Monoclinic Ag2H6As2IBr from first principles

Ag2H6As2IBr was built from AgH3NBr (P21/m) by replacing 50% of the Br by I in an ordered pattern, then replacing N by As.

How was it computed?
We optimised the atoms and lattice with plane-wave r2SCAN in our DFT code, keeping the symmetry. We then ran the hybrid HSE06 (VASP) on the result.

Computing times, on virtual CPUs of a shared AMD EPYC server
Method | k-points | One run
r2SCAN (our DFT code) | 6×4×4 | 1.8 min on 1 CPU
r2SCAN+D4 (our DFT code) | 6×4×4 | 60 s on 1 CPU
HSE03 (VASP) | 3×2×2 | not given
HSE06 (VASP) | 3×2×2 | not given
One run is the wall time to compute the 12-atom cell from scratch, at fixed geometry with those k-points, plus any analysis of its bands, orbitals and charges, which differs between methods.

An atom moved by 2.0 Å as the cell relaxed, so its bonds may not be those that it was built with. The cell's proportions changed by 33% as it relaxed. A machine-learned potential finds that this structure, once disturbed, distorts and gains at least 8 meV per atom. Spin-orbit coupling is left out of the properties listed below, though the crystal holds I. The formation energy's elemental references include the Br2 molecule and the I2 molecule.

Where are the atoms?
The crystal is monoclinic (Pm). Its primitive cell in POSCAR format:
Ag2H6As2IBr
1.0
4.3674 0 -0.4474
0 6.2211 0
-1.6822 0 8.7343
H As I Br Ag
6 2 1 1 2
Direct
0.5777 0.25 0.4005
0.4278 0.75 0.6017
0.8697 0.5685 0.6024
0.1346 0.4316 0.3986
0.1346 0.0684 0.3986
0.8697 0.9315 0.6024
0.231 0.25 0.3104
0.7749 0.75 0.6918
0.4441 0.25 0.8162
0.5399 0.75 0.1706
0.0577 0.25 0.0149
0.9381 0.75 0.9918

What is known of its stability?
At 0 K, r2SCAN finds a vibration that is very soft or unstable.

What does the calculation predict?
Property | Method and value
Band gap (eV) | r2SCAN gives 2.44, HSE06 gives 3.08
Formation energy (eV/atom) | r2SCAN gives −0.126
Volume per atom (Å³) | r2SCAN gives 19.39

In r2SCAN the gap is nearly direct; the valence edge is mainly I p and Ag d. PBEsol in our DFT code disagrees on the volume per atom, giving 18.01 Å³. mBEEF in the program VASP has no result, as its relaxation didn't settle in 14 steps. The machine-learned potential MACE-MPA-0 has no result, as it relaxes the crystal to another structure.